Relaxed structures: BaTiS3

A uniaxial stress strained BaTiS3 along [1-100]. Positive strain is tensile. The atoms and the rest of the lattice relaxed, so that the only stress is the imposed one.

BaTiS3 (P63/mmc), unstable to distortion according to a learned potential, relaxed in PBE (VASP):
{"group": "P6_3/mmc", "cell": {"a": 6.808, "c": 5.845}, "sites": [["Ba", "2d", "1/3", "2/3", 0.75], ["S", "6h", 0.1652, 0.3305, 0.25], ["Ti", "2a", 0, 0, 0]]}

BaTiS3 (P63/mmc), -1% uniaxial strain along [1-100], relaxed in PBE (VASP):
{"group": "Cmcm", "cell": {"a": 6.836, "b": 11.674, "c": 5.85}, "sites": [["Ba", "4c", 0, 0.3336, 0.25], ["S", "4c", 0, 0.1663, 0.75], ["S", "8g", 0.247, 0.0833, 0.25], ["Ti", "4a", 0, 0, 0]]}

BaTiS3 (P63/mmc), -0.5% uniaxial strain along [1-100], relaxed in PBE (VASP):
{"group": "Cmcm", "cell": {"a": 6.822, "b": 11.733, "c": 5.848}, "sites": [["Ba", "4c", 0, 0.3334, 0.25], ["S", "4c", 0, 0.1658, 0.75], ["S", "8g", 0.2474, 0.083, 0.25], ["Ti", "4a", 0, 0, 0]]}

BaTiS3 (P63/mmc), +0.5% uniaxial strain along [1-100], relaxed in PBE (VASP):
{"group": "Cmcm", "cell": {"a": 6.795, "b": 11.851, "c": 5.842}, "sites": [["Ba", "4c", 0, 0.3333, 0.75], ["S", "4c", 0, 0.1647, 0.25], ["S", "8g", 0.2483, 0.0823, 0.75], ["Ti", "4a", 0, 0, 0]]}

BaTiS3 (P63/mmc), +1% uniaxial strain along [1-100], relaxed in PBE (VASP):
{"group": "Cmcm", "cell": {"a": 6.783, "b": 11.91, "c": 5.84}, "sites": [["Ba", "4c", 0, 0.3333, 0.75], ["S", "4c", 0, 0.1641, 0.25], ["S", "8g", 0.2487, 0.0819, 0.75], ["Ti", "4a", 0, 0, 0]]}

BaTiS3 (P63/mmc), +1% uniaxial strain along [1-100], other dimensions held, relaxed in PBE (VASP):
{"group": "Cmcm", "cell": {"a": 6.808, "b": 11.91, "c": 5.845}, "sites": [["Ba", "4c", 0, 0.3334, 0.75], ["S", "4c", 0, 0.1641, 0.25], ["S", "8g", 0.2479, 0.0819, 0.75], ["Ti", "4a", 0, 0, 0]]}
